Relaxed structures: Si3N4

In Si3N4, one N atom in 16 (site 3 of 4) was replaced by S or Se. All runs used one cell of 28 atoms, in which the atoms and the lattice relaxed.

S substituting for N (site 3 of 4) in Si3N4 (P31c), 1 in 16, spin-polarized, relaxed in PBEsol (VASP):
28
Lattice="-0.0874 -0.0663 5.7188 7.8543 -0.0389 -0.1199 -3.9613 6.7963 -0.0185" pbc="T T T"
N -0.09 4.401 0.924
Si 1.367 3.43 1.02
Si 0.109 6.113 1.142
N 6.487 2.053 1.213
Si -1.713 3.815 1.153
N 2.565 4.672 1.211
N -1.533 6.697 1.271
N 1.31 2.455 2.467
Si -0.261 1.683 2.585
N -2.477 4.476 2.598
N 7.775 -0.048 2.676
Si 2.499 5.605 2.701
Si -2.394 6.209 2.713
N 0.934 6.367 2.668
N 3.934 2.128 3.637
Si 5.066 3.41 3.848
Si 2.329 2.774 3.865
Si 4.128 0.426 4
N 2.705 4.499 4.045
N 2.407 -0.023 4.138
S -0.791 2.794 4.289
N 1.689 2.256 5.436
Si 6.308 0.929 5.515
N 4.94 4.096 5.456
N 7.754 -0.088 5.551
N 4.792 0.039 5.571
Si 1.565 0.496 5.59
Si 3.464 5.003 5.564

Se substituting for N (site 3 of 4) in Si3N4 (P31c), 1 in 16, spin-polarized, relaxed in PBEsol (VASP):
28
Lattice="-0.0928 -0.0598 5.7437 7.8831 -0.063 -0.1272 -3.9965 6.807 -0.0067" pbc="T T T"
Si 1.367 3.416 1.033
N -0.11 4.387 0.982
N 6.486 2.019 1.219
Si -1.753 3.811 1.181
N 2.541 4.676 1.216
Si 0.095 6.108 1.16
N -1.552 6.691 1.28
N 1.335 2.417 2.458
Si -0.263 1.674 2.572
N -2.55 4.492 2.6
N 7.802 -0.075 2.674
Si 2.487 5.597 2.714
Si -2.429 6.22 2.722
N 0.921 6.367 2.692
N 3.932 2.109 3.656
Si 2.328 2.753 3.878
Si 5.017 3.428 3.869
Si 4.134 0.407 4.015
N 2.408 -0.036 4.149
N 2.717 4.484 4.057
Se -0.719 2.945 4.323
Si 6.325 0.921 5.529
N 1.71 2.25 5.467
N 4.918 4.089 5.498
N 4.809 0.015 5.583
Si 1.572 0.488 5.611
Si 3.448 5.002 5.599
N -0.104 -0.038 5.697
